Relaxed structures: In2SeS

A uniaxial stress strained In2SeS along [0001]. Positive strain is tensile. Indices refer to the conventional cell of the ordered crystal (R3m). The atoms and the rest of the lattice relaxed, so that the only stress is the imposed one.

In2SeS (R3m), relaxed in PBE+D3(BJ) (VASP):
{"group": "R3m", "cell": {"a": 3.96, "c": 24.535}, "sites": [["In", "3a", 0, 0, 0.0027], ["In", "3a", 0, 0, 0.8888], ["S", "3a", 0, 0, 0.3826], ["Se", "3a", 0, 0, 0.1682]]}

In2SeS (R3m), -1.5% uniaxial strain along [0001], relaxed in PBE+D3(BJ) (VASP):
{"group": "R3m", "cell": {"a": 3.97, "c": 24.165}, "sites": [["In", "3a", 0, 0, 0.1119], ["In", "3a", 0, 0, 0.9966], ["S", "3a", 0, 0, 0.6165], ["Se", "3a", 0, 0, 0.8328]]}

In2SeS (R3m), -0.75% uniaxial strain along [0001], relaxed in PBE+D3(BJ) (VASP):
{"group": "R3m", "cell": {"a": 3.965, "c": 24.349}, "sites": [["In", "3a", 0, 0, 0.0031], ["In", "3a", 0, 0, 0.8885], ["S", "3a", 0, 0, 0.3831], ["Se", "3a", 0, 0, 0.1677]]}

In2SeS (R3m), +0.75% uniaxial strain along [0001], relaxed in PBE+D3(BJ) (VASP):
{"group": "R3m", "cell": {"a": 3.955, "c": 24.717}, "sites": [["In", "3a", 0, 0, 0.1109], ["In", "3a", 0, 0, 0.9977], ["S", "3a", 0, 0, 0.618], ["Se", "3a", 0, 0, 0.8312]]}

In2SeS (R3m), +1.5% uniaxial strain along [0001], relaxed in PBE+D3(BJ) (VASP):
{"group": "R3m", "cell": {"a": 3.952, "c": 24.901}, "sites": [["In", "3a", 0, 0, 0.1105], ["In", "3a", 0, 0, 0.998], ["S", "3a", 0, 0, 0.6185], ["Se", "3a", 0, 0, 0.8306]]}

In2SeS (R3m), +1.5% uniaxial strain along [0001], other dimensions held, relaxed in PBE+D3(BJ) (VASP):
{"group": "R3m", "cell": {"a": 3.96, "c": 24.901}, "sites": [["In", "3a", 0, 0, 0.002], ["In", "3a", 0, 0, 0.8895], ["S", "3a", 0, 0, 0.3814], ["Se", "3a", 0, 0, 0.1695]]}
